Relaxed structures: ReWCr10

Biaxial strain was applied to ReWCr10 in the (001) plane. Positive strain is tensile. Indices refer to the conventional cell of the ordered crystal (P-1). The atoms and the rest of the lattice relaxed, so that the only stress is the imposed one.

ReWCr10 (P-1), relaxed in r2SCAN+rVV10:
{"group": "P-1", "cell": {"a": 4.774, "b": 5.773, "c": 6.292, "alpha": 103.34, "beta": 110.21, "gamma": 107.56}, "sites": [["Cr", "2i", 0.0007, 0.6655, 0.6591], ["Cr", "2i", 0.0015, 0.8365, 0.3419], ["Cr", "2i", 0.4893, 0.0783, 0.8275], ["Cr", "2i", 0.4901, 0.5798, 0.8264], ["Cr", "2i", 0.4987, 0.2492, 0.499], ["Re", "1a", 0, 0, 0], ["W", "1c", 0, 0.5, 0]]}

ReWCr10 (P-1), relaxed in HSEsol:
{"group": "P-1", "cell": {"a": 4.725, "b": 5.714, "c": 6.231, "alpha": 103.18, "beta": 110.27, "gamma": 107.6}, "sites": [["Cr", "2i", 0.0011, 0.8366, 0.3425], ["Cr", "2i", 0.0011, 0.6658, 0.6585], ["Cr", "2i", 0.4882, 0.0775, 0.8267], ["Cr", "2i", 0.4887, 0.5795, 0.8255], ["Cr", "2i", 0.4987, 0.2492, 0.499], ["Re", "1a", 0, 0, 0], ["W", "1c", 0, 0.5, 0]]}

ReWCr10 (P-1), +1% biaxial strain in the (001) plane, relaxed in r2SCAN:
{"group": "P-1", "cell": {"a": 4.833, "b": 5.845, "c": 6.277, "alpha": 103.53, "beta": 110.33, "gamma": 107.57}, "sites": [["Cr", "2i", 0.0009, 0.8363, 0.3414], ["Cr", "2i", 0.0012, 0.666, 0.6596], ["Cr", "2i", 0.4906, 0.0787, 0.8283], ["Cr", "2i", 0.4915, 0.5804, 0.8272], ["Cr", "2i", 0.4985, 0.2492, 0.499], ["Re", "1a", 0, 0, 0], ["W", "1c", 0, 0.5, 0]]}

ReWCr10 (P-1), +1% biaxial strain in the (001) plane, relaxed in PBEsol:
{"group": "P-1", "cell": {"a": 4.811, "b": 5.809, "c": 6.243, "alpha": 103.44, "beta": 110.34, "gamma": 107.62}, "sites": [["Cr", "2i", 0.0012, 0.6657, 0.6592], ["Cr", "2i", 0.0015, 0.8364, 0.342], ["Cr", "2i", 0.4902, 0.0789, 0.8283], ["Cr", "2i", 0.4914, 0.5802, 0.827], ["Cr", "2i", 0.4982, 0.249, 0.4987], ["Re", "1a", 0, 0, 0], ["W", "1c", 0, 0.5, 0]]}

ReWCr10 (P-1), +1% biaxial strain in the (001) plane, relaxed in r2SCAN+rVV10:
{"group": "P-1", "cell": {"a": 4.822, "b": 5.831, "c": 6.264, "alpha": 103.53, "beta": 110.35, "gamma": 107.56}, "sites": [["Cr", "2i", 0.0009, 0.8363, 0.3415], ["Cr", "2i", 0.0012, 0.6659, 0.6594], ["Cr", "2i", 0.4904, 0.0787, 0.8283], ["Cr", "2i", 0.4913, 0.5804, 0.8272], ["Cr", "2i", 0.4985, 0.2492, 0.499], ["Re", "1a", 0, 0, 0], ["W", "1c", 0, 0.5, 0]]}

ReWCr10 (P-1), +1% biaxial strain in the (001) plane, relaxed in HSEsol:
{"group": "P-1", "cell": {"a": 4.771, "b": 5.772, "c": 6.2, "alpha": 103.37, "beta": 110.33, "gamma": 107.62}, "sites": [["Cr", "2i", 0.0005, 0.8365, 0.342], ["Cr", "2i", 0.0018, 0.6663, 0.6589], ["Cr", "2i", 0.4893, 0.0779, 0.8275], ["Cr", "2i", 0.49, 0.5802, 0.8263], ["Cr", "2i", 0.4985, 0.2493, 0.499], ["Re", "1a", 0, 0, 0], ["W", "1c", 0, 0.5, 0]]}

ReWCr10 (P-1), +1% biaxial strain in the (001) plane, relaxed in HSE06:
{"group": "P-1", "cell": {"a": 4.808, "b": 5.815, "c": 6.246, "alpha": 103.38, "beta": 110.34, "gamma": 107.6}, "sites": [["Cr", "2i", 0.0007, 0.8365, 0.3416], ["Cr", "2i", 0.0015, 0.6664, 0.6592], ["Cr", "2i", 0.4896, 0.078, 0.8277], ["Cr", "2i", 0.4902, 0.5804, 0.8266], ["Cr", "2i", 0.4986, 0.2493, 0.4991], ["Re", "1a", 0, 0, 0], ["W", "1c", 0, 0.5, 0]]}

ReWCr10 (P-1), +2% biaxial strain in the (001) plane, relaxed in r2SCAN:
{"group": "P-1", "cell": {"a": 4.881, "b": 5.903, "c": 6.246, "alpha": 103.72, "beta": 110.42, "gamma": 107.57}, "sites": [["Cr", "2i", 0.0004, 0.8363, 0.341], ["Cr", "2i", 0.0017, 0.6663, 0.6598], ["Cr", "2i", 0.4916, 0.079, 0.8289], ["Cr", "2i", 0.4926, 0.5809, 0.8279], ["Cr", "2i", 0.4984, 0.2492, 0.499], ["Re", "1a", 0, 0, 0], ["W", "1c", 0, 0.5, 0]]}

ReWCr10 (P-1), +2% biaxial strain in the (001) plane, relaxed in PBEsol:
{"group": "P-1", "cell": {"a": 4.859, "b": 5.866, "c": 6.211, "alpha": 103.66, "beta": 110.44, "gamma": 107.62}, "sites": [["Cr", "2i", 0.0008, 0.8363, 0.3417], ["Cr", "2i", 0.0019, 0.666, 0.6594], ["Cr", "2i", 0.4913, 0.0792, 0.8289], ["Cr", "2i", 0.4925, 0.5807, 0.8278], ["Cr", "2i", 0.498, 0.249, 0.4987], ["Re", "1a", 0, 0, 0], ["W", "1c", 0, 0.5, 0]]}

ReWCr10 (P-1), +2% biaxial strain in the (001) plane, relaxed in r2SCAN+rVV10:
{"group": "P-1", "cell": {"a": 4.869, "b": 5.889, "c": 6.233, "alpha": 103.72, "beta": 110.44, "gamma": 107.56}, "sites": [["Cr", "2i", 0.0004, 0.8363, 0.3411], ["Cr", "2i", 0.0017, 0.6662, 0.6597], ["Cr", "2i", 0.4914, 0.079, 0.8289], ["Cr", "2i", 0.4924, 0.5809, 0.8279], ["Cr", "2i", 0.4984, 0.2492, 0.499], ["Re", "1a", 0, 0, 0], ["W", "1c", 0, 0.5, 0]]}

ReWCr10 (P-1), +2% biaxial strain in the (001) plane, relaxed in HSEsol:
{"group": "P-1", "cell": {"a": 4.818, "b": 5.829, "c": 6.171, "alpha": 103.57, "beta": 110.39, "gamma": 107.62}, "sites": [["Cr", "2i", 0.0001, 0.8365, 0.3417], ["Cr", "2i", 0.0024, 0.6667, 0.6592], ["Cr", "2i", 0.4903, 0.0782, 0.8282], ["Cr", "2i", 0.4911, 0.5808, 0.8269], ["Cr", "2i", 0.4984, 0.2493, 0.4991], ["Re", "1a", 0, 0, 0], ["W", "1c", 0, 0.5, 0]]}

ReWCr10 (P-1), +2% biaxial strain in the (001) plane, relaxed in HSE06:
{"group": "P-1", "cell": {"a": 4.855, "b": 5.872, "c": 6.219, "alpha": 103.57, "beta": 110.4, "gamma": 107.6}, "sites": [["Cr", "2i", 0.0003, 0.8365, 0.3412], ["Cr", "2i", 0.0022, 0.6669, 0.6595], ["Cr", "2i", 0.4905, 0.0783, 0.8284], ["Cr", "2i", 0.4913, 0.581, 0.8271], ["Cr", "2i", 0.4985, 0.2493, 0.4992], ["Re", "1a", 0, 0, 0], ["W", "1c", 0, 0.5, 0]]}

ReWCr10 (P-1), +3% biaxial strain in the (001) plane, relaxed in r2SCAN:
{"group": "P-1", "cell": {"a": 4.929, "b": 5.96, "c": 6.211, "alpha": 103.91, "beta": 110.46, "gamma": 107.57}, "sites": [["Cr", "2i", 0.0001, 0.1637, 0.6593], ["Cr", "2i", 0.0023, 0.6666, 0.6599], ["Cr", "2i", 0.4926, 0.0794, 0.8294], ["Cr", "2i", 0.4936, 0.5814, 0.8285], ["Cr", "2i", 0.4983, 0.2492, 0.499], ["Re", "1a", 0, 0, 0], ["W", "1c", 0, 0.5, 0]]}

ReWCr10 (P-1), +3% biaxial strain in the (001) plane, relaxed in PBEsol:
{"group": "P-1", "cell": {"a": 4.906, "b": 5.924, "c": 6.175, "alpha": 103.86, "beta": 110.51, "gamma": 107.62}, "sites": [["Cr", "2i", 0.0001, 0.8363, 0.3414], ["Cr", "2i", 0.0025, 0.6663, 0.6596], ["Cr", "2i", 0.4923, 0.0795, 0.8294], ["Cr", "2i", 0.4935, 0.5811, 0.8283], ["Cr", "2i", 0.4978, 0.249, 0.4987], ["Re", "1a", 0, 0, 0], ["W", "1c", 0, 0.5, 0]]}

ReWCr10 (P-1), +3% biaxial strain in the (001) plane, relaxed in r2SCAN+rVV10:
{"group": "P-1", "cell": {"a": 4.917, "b": 5.947, "c": 6.197, "alpha": 103.92, "beta": 110.48, "gamma": 107.56}, "sites": [["Cr", "2i", 0.0002, 0.1637, 0.6592], ["Cr", "2i", 0.0023, 0.6666, 0.6598], ["Cr", "2i", 0.4924, 0.0794, 0.8294], ["Cr", "2i", 0.4934, 0.5814, 0.8284], ["Cr", "2i", 0.4983, 0.2492, 0.499], ["Re", "1a", 0, 0, 0], ["W", "1c", 0, 0.5, 0]]}

ReWCr10 (P-1), +3% biaxial strain in the (001) plane, relaxed in HSEsol:
{"group": "P-1", "cell": {"a": 4.865, "b": 5.887, "c": 6.142, "alpha": 103.78, "beta": 110.43, "gamma": 107.62}, "sites": [["Cr", "2i", 0.0004, 0.1634, 0.6587], ["Cr", "2i", 0.0033, 0.6672, 0.6594], ["Cr", "2i", 0.4911, 0.0784, 0.8286], ["Cr", "2i", 0.4921, 0.5813, 0.8273], ["Cr", "2i", 0.4982, 0.2493, 0.4992], ["Re", "1a", 0, 0, 0], ["W", "1c", 0, 0.5, 0]]}

ReWCr10 (P-1), +3% biaxial strain in the (001) plane, relaxed in HSE06:
{"group": "P-1", "cell": {"a": 4.903, "b": 5.93, "c": 6.192, "alpha": 103.78, "beta": 110.46, "gamma": 107.6}, "sites": [["Cr", "2i", 0.0001, 0.1634, 0.6591], ["Cr", "2i", 0.003, 0.6674, 0.6597], ["Cr", "2i", 0.4913, 0.0785, 0.8288], ["Cr", "2i", 0.4922, 0.5815, 0.8275], ["Cr", "2i", 0.4982, 0.2493, 0.4993], ["Re", "1a", 0, 0, 0], ["W", "1c", 0, 0.5, 0]]}

ReWCr10 (P-1), +3% biaxial strain in the (001) plane, other dimensions held, relaxed in r2SCAN:
{"group": "P-1", "cell": {"a": 4.929, "b": 5.96, "c": 6.353, "alpha": 103.62, "beta": 110.68, "gamma": 107.57}, "sites": [["Cr", "2i", 0.0006, 0.8363, 0.3405], ["Cr", "2i", 0.0015, 0.6666, 0.6604], ["Cr", "2i", 0.4919, 0.079, 0.829], ["Cr", "2i", 0.4928, 0.5812, 0.828], ["Cr", "2i", 0.4984, 0.2492, 0.499], ["Re", "1a", 0, 0, 0], ["W", "1c", 0, 0.5, 0]]}

ReWCr10 (P-1), +3% biaxial strain in the (001) plane, other dimensions held, relaxed in PBEsol:
{"group": "P-1", "cell": {"a": 4.906, "b": 5.924, "c": 6.317, "alpha": 103.51, "beta": 110.67, "gamma": 107.62}, "sites": [["Cr", "2i", 0.0011, 0.8363, 0.3411], ["Cr", "2i", 0.0016, 0.6663, 0.6601], ["Cr", "2i", 0.4917, 0.0792, 0.829], ["Cr", "2i", 0.4929, 0.581, 0.8278], ["Cr", "2i", 0.498, 0.249, 0.4987], ["Re", "1a", 0, 0, 0], ["W", "1c", 0, 0.5, 0]]}

ReWCr10 (P-1), +3% biaxial strain in the (001) plane, other dimensions held, relaxed in r2SCAN+rVV10:
{"group": "P-1", "cell": {"a": 4.917, "b": 5.947, "c": 6.338, "alpha": 103.65, "beta": 110.68, "gamma": 107.56}, "sites": [["Cr", "2i", 0.0006, 0.8363, 0.3406], ["Cr", "2i", 0.0015, 0.6665, 0.6603], ["Cr", "2i", 0.4917, 0.079, 0.8291], ["Cr", "2i", 0.4927, 0.5811, 0.828], ["Cr", "2i", 0.4985, 0.2492, 0.499], ["Re", "1a", 0, 0, 0], ["W", "1c", 0, 0.5, 0]]}

ReWCr10 (P-1), +3% biaxial strain in the (001) plane, other dimensions held, relaxed in HSEsol:
{"group": "P-1", "cell": {"a": 4.865, "b": 5.887, "c": 6.277, "alpha": 103.52, "beta": 110.71, "gamma": 107.62}, "sites": [["Cr", "2i", 0.0004, 0.8365, 0.3412], ["Cr", "2i", 0.0021, 0.667, 0.6597], ["Cr", "2i", 0.4903, 0.078, 0.8283], ["Cr", "2i", 0.4911, 0.581, 0.8269], ["Cr", "2i", 0.4985, 0.2493, 0.499], ["Re", "1a", 0, 0, 0], ["W", "1c", 0, 0.5, 0]]}

ReWCr10 (P-1), +3% biaxial strain in the (001) plane, other dimensions held, relaxed in HSE06:
{"group": "P-1", "cell": {"a": 4.903, "b": 5.93, "c": 6.323, "alpha": 103.51, "beta": 110.74, "gamma": 107.6}, "sites": [["Cr", "2i", 0.0006, 0.8365, 0.3407], ["Cr", "2i", 0.0019, 0.6672, 0.6601], ["Cr", "2i", 0.4906, 0.0781, 0.8285], ["Cr", "2i", 0.4913, 0.5812, 0.8272], ["Cr", "2i", 0.4986, 0.2494, 0.4991], ["Re", "1a", 0, 0, 0], ["W", "1c", 0, 0.5, 0]]}
